Trigonal Pr2Mn6Fe11B3 from first principles

The starting structure is that of Gd2Fe17C3 (R-3m), with Gd replaced by Pr, the Fe on one of its sites replaced by Mn, and C replaced by B.

VASP relaxed the atoms and the lattice in PBE, with PBE PAW potentials (B, Mn_pv, Fe_pv, Pr_3), a 520 eV cutoff, Gaussian smearing of 0.1 eV and 4×4×4 k-points along the computed cell's own vectors. The spins are collinear and spin–orbit coupling is left out, so no moment has an orbital part. An atom's moment is the part within a sphere round it, so the atoms' moments needn't add up to the cell's. In a test, such moments on V to Ni lay typically 0.2 to 0.4 μB from measured ordered moments.

Computing times, on virtual CPUs of a shared server
Method | k-points | Work | Runs | Total CPU time
PBE (VASP) | 4×4×4 | 1 cell of 22 atoms, relaxed | 3 | 1.8 h
A total includes any relaxation, mostly from another method's geometry, and further runs for band edges, spin states, other properties or references, whose cells and meshes can differ.

The 4f electrons of Pr are frozen in the core, as in Pr³⁺, so no computed moment includes theirs. By Hund's rules the free ion has 3.2 μB, from spin and orbit together, and a crystal's field can lower that. The PBE formation energy is against the pure elements, each relaxed by the same method, and has no fitted corrections. In a test on known compounds, such values lay typically 0.05 eV per atom from measured enthalpies, and over 0.18 in one case of ten.

Property | Method and value
Net spin moment of the 22-atom cell, without the 4f electrons of Pr | PBE gives 30.30 μB
Formation energy | PBE gives 0.046 eV/atom
Volume | PBE gives 12.72 Å³ per atom

In PBE the state given has parallel spins, and no gap or one of under 0.1 eV. Its spins started with sizes of 4 μB on Mn and 3 μB on Fe. The crystal was relaxed from a start with parallel spins. No other order was tried, so the true one is left open. The relaxation kept the symmetry of the atoms and their starting spins. Any distortions of under 0.02 Å were then averaged out.

As the formation energy is positive, the crystal is unstable against its elements in this method.

The crystal is trigonal, R-3m (No. 166, hexagonal axes), with a = 8.848 Å, c = 12.384 Å. These and the sites are of the conventional cell, and the computed one has 22 atoms.

Element | Site | Position | Spin moment in PBE, without the 4f electrons of Pr (μB)
B | 9e | 0, 1/2, 0 | −0.15
Mn | 18h | 0.1624, 0.3248, 0.1731 | 1.78
Fe | 9d | 0, 1/2, 1/2 | 2.18
Fe | 18f | 0, 0.2794, 0 | 1.54
Fe | 6c | 0, 0, 0.0955 | 2.67
Pr | 6c | 0, 0, 0.3432 | −0.19